V4N5 (I4/m)

This crystal was modelled from Nb4N5 (I4/m) by replacing Nb by V.

We optimised the atoms and lattice with plane-wave r2SCAN in VASP, keeping the symmetry. For comparison we relaxed it with PBEsol (VASP) and the machine-learned potential PET-MAD-S 1.6.

Computing times, on virtual CPUs of a shared Intel Xeon server
Method | k-points | One run
r2SCAN (VASP) | 8×8×8 | not given
PBEsol (VASP) | 8×8×8 | not given
TASK (VASP) | 8×8×8 | not given
PET-MAD-S 1.6 | n/a | under 1 s on 1 CPU
PBEsol+DMFT (w2dynamics) | 10×10×10 | 8.2 min on 8 CPUs
One run is the wall time to compute the 9-atom cell from scratch, at fixed geometry with those k-points, plus any analysis of its bands, orbitals and charges, which differs between methods. DMFT's k-points and times are for primitive cells, which can have fewer atoms, and one run covers its bands and all the iterations of its loop.

The density of states is a broadened average over interpolated bands, and can be 20% or more from the value at the Fermi level itself.

The crystal is tetragonal (I4/m). Its primitive cell in POSCAR format:
V4N5
1.0
-3.1972 3.1972 1.9888
3.1972 -3.1972 1.9888
3.1972 3.1972 -1.9888
N V
5 4
Direct
0 0 0
0.1931 0.5959 0.789
0.8069 0.4041 0.211
0.4041 0.1931 0.5972
0.5959 0.8069 0.4028
0.1049 0.2831 0.388
0.8951 0.7169 0.612
0.7169 0.1049 0.8218
0.2831 0.8951 0.1782

Property | Method and value
Formation energy (eV/atom) | r2SCAN gives −1.158, PBEsol gives −1.143, PET-MAD-S 1.6 gives −1.165
Volume per atom (Å³) | r2SCAN gives 9.04, PBEsol gives 8.85, PET-MAD-S 1.6 gives 9.01
Bulk modulus (GPa) | PET-MAD-S 1.6 gives 270
Density of states within 0.4 eV of E_F (states/eV per atom) | r2SCAN gives 0.55, PBEsol gives 0.54

It has no band gap in r2SCAN, and the states at the Fermi level are mainly V d. Dynamical mean-field theory (PBEsol+DMFT in w2dynamics; U = 5.8 eV and J = 0.64 eV on V d; a static U of 6 eV on N p) describes the paramagnet at 600 K. Such results depend on U and J, and some true Mott insulators stay metals. The paramagnet is a Fermi liquid. It has a mass enhancement of 1.3 and no large unscreened d moment.

At 0 K, PET-MAD-S 1.6 finds no imaginary vibration in a supercell of 72 atoms.